Relaxed structures: K4CuAlF8

Biaxial strain was applied to K4CuAlF8 in the (001) plane. Positive strain is tensile. Indices refer to the conventional cell of the ordered crystal (C2/m). The atoms and the rest of the lattice relaxed, so that the only stress is the imposed one.

K4CuAlF8 (C2/m), relaxed in PBEsol (GPAW):
{"group": "C2/m", "cell": {"a": 14.009, "b": 3.825, "c": 8.564, "beta": 108.25}, "sites": [["Al", "2c", 0, 0, 0.5], ["Cu", "2a", 0, 0, 0], ["F", "2b", 0, 0.5, 0], ["F", "2d", 0, 0.5, 0.5], ["F", "4i", 0.0012, 0, "7/24"], ["F", "4i", 0.1369, 0, 0.5698], ["F", "4i", 0.1758, 0, 0.1005], ["K", "4i", 0.1394, 0.5, 0.8508], ["K", "4i", 0.1501, 0.5, 0.2971]]}

K4CuAlF8 (C2/m), -1% biaxial strain in the (001) plane, relaxed in PBEsol (GPAW):
{"group": "C2/m", "cell": {"a": 13.869, "b": 3.787, "c": 8.638, "beta": 108.04}, "sites": [["Al", "2c", 0, 0, 0.5], ["Cu", "2a", 0, 0, 0], ["F", "2b", 0, 0.5, 0], ["F", "2d", 0, 0.5, 0.5], ["F", "4i", 0.0031, 0, 0.2941], ["F", "4i", 0.1381, 0, 0.5716], ["F", "4i", 0.1761, 0, 0.0994], ["K", "4i", 0.1386, 0.5, 0.8496], ["K", "4i", 0.1516, 0.5, 0.2964]]}

K4CuAlF8 (C2/m), -2% biaxial strain in the (001) plane, relaxed in PBEsol (GPAW):
{"group": "C2/m", "cell": {"a": 13.729, "b": 3.749, "c": 8.705, "beta": 107.79}, "sites": [["Al", "2c", 0, 0, 0.5], ["Cu", "2a", 0, 0, 0], ["F", "2b", 0, 0.5, 0], ["F", "2d", 0, 0.5, 0.5], ["F", "4i", 0.0047, 0, 0.2961], ["F", "4i", 0.1393, 0, 0.5726], ["F", "4i", 0.1764, 0, 0.0982], ["K", "4i", 0.1379, 0.5, 0.8487], ["K", "4i", 0.1527, 0.5, 0.2959]]}

K4CuAlF8 (C2/m), -3% biaxial strain in the (001) plane, relaxed in PBEsol (GPAW):
{"group": "C2/m", "cell": {"a": 13.589, "b": 3.71, "c": 8.782, "beta": 107.46}, "sites": [["Al", "2c", 0, 0, 0.5], ["Cu", "2a", 0, 0, 0], ["F", "2b", 0, 0.5, 0], ["F", "2d", 0, 0.5, 0.5], ["F", "4i", 0.005, 0, 0.2976], ["F", "4i", 0.1404, 0, 0.5711], ["F", "4i", 0.1766, 0, 0.0982], ["K", "4i", 0.1373, 0.5, 0.8482], ["K", "4i", 0.1533, 0.5, 0.2962]]}

K4CuAlF8 (C2/m), -3% biaxial strain in the (001) plane, other dimensions held, relaxed in PBEsol (GPAW):
{"group": "C2/m", "cell": {"a": 13.589, "b": 3.71, "c": 8.54, "beta": 107.74}, "sites": [["Al", "2c", 0, 0, 0.5], ["Cu", "2a", 0, 0, 0], ["F", "2b", 0, 0.5, 0], ["F", "2d", 0, 0.5, 0.5], ["F", "4i", 0.0046, 0, 0.2933], ["F", "4i", 0.1407, 0, 0.5729], ["F", "4i", 0.1772, 0, 0.0999], ["K", "4i", 0.138, 0.5, 0.849], ["K", "4i", 0.1536, 0.5, 0.2991]]}
